Orthorhombic Zn2Hg2SeSTe2 from first principles

This crystal was modelled from CdHgSTe (Pmm2; itself made from CdTe by substitution) by making a 1 + 1 superlattice of S and Se (100) planes ({100} on the underlying tetragonal axes), then replacing Cd by Zn.

Method
VASP relaxed the cell in PBEsol, with PBE PAW potentials (S, Zn, Se, Te, Hg), a 450 eV cutoff, Gaussian smearing of 0.1 eV. A copy was also relaxed with the machine-learned potential SevenNet-0.

Computing times, on virtual CPUs of a shared server
Method | k-points | One run
PBEsol (VASP) | 9×6×4 | 3.6 min on 2 CPUs
SevenNet-0 | n/a | under 1 s on 1 CPU
One run is the wall time to compute the 8-atom cell from scratch, at fixed geometry with those k-points, plus any analysis of its bands, orbitals and charges, which differs between methods.

The formation energy's elemental references include the S8 molecule.

Structure
The crystal is orthorhombic (Pmm2). Its primitive cell in POSCAR format:
Zn2Hg2SeSTe2
1.0
-4.2131 0 0
0 -6.0469 0
0 0 8.5812
Se S Zn Te Hg
1 1 2 2 2
Direct
0.5 0.7718 0
0.5 0.7752 0.5
0 0.9886 0
0 0.9673 0.5
0 0.2242 0.2543
0 0.2242 0.7457
0.5 0.5244 0.2583
0.5 0.5244 0.7417

Hg has 1 S at 2.57, 1 Se at 2.67 and 2 Te at 2.78 Å.

Properties
Property | Method and value
Formation energy (eV/atom) | PBEsol gives −0.322, SevenNet-0 gives −0.364
Volume per atom (Å³) | PBEsol gives 27.33, SevenNet-0 gives 29.11
Bulk modulus (GPa) | SevenNet-0 gives 44

It has no band gap in PBEsol. The force field Stillinger-Weber disagrees on the bulk modulus, giving 63 GPa.

Stability
At 0 K, SevenNet-0 finds no imaginary vibration in a supercell of 32 atoms.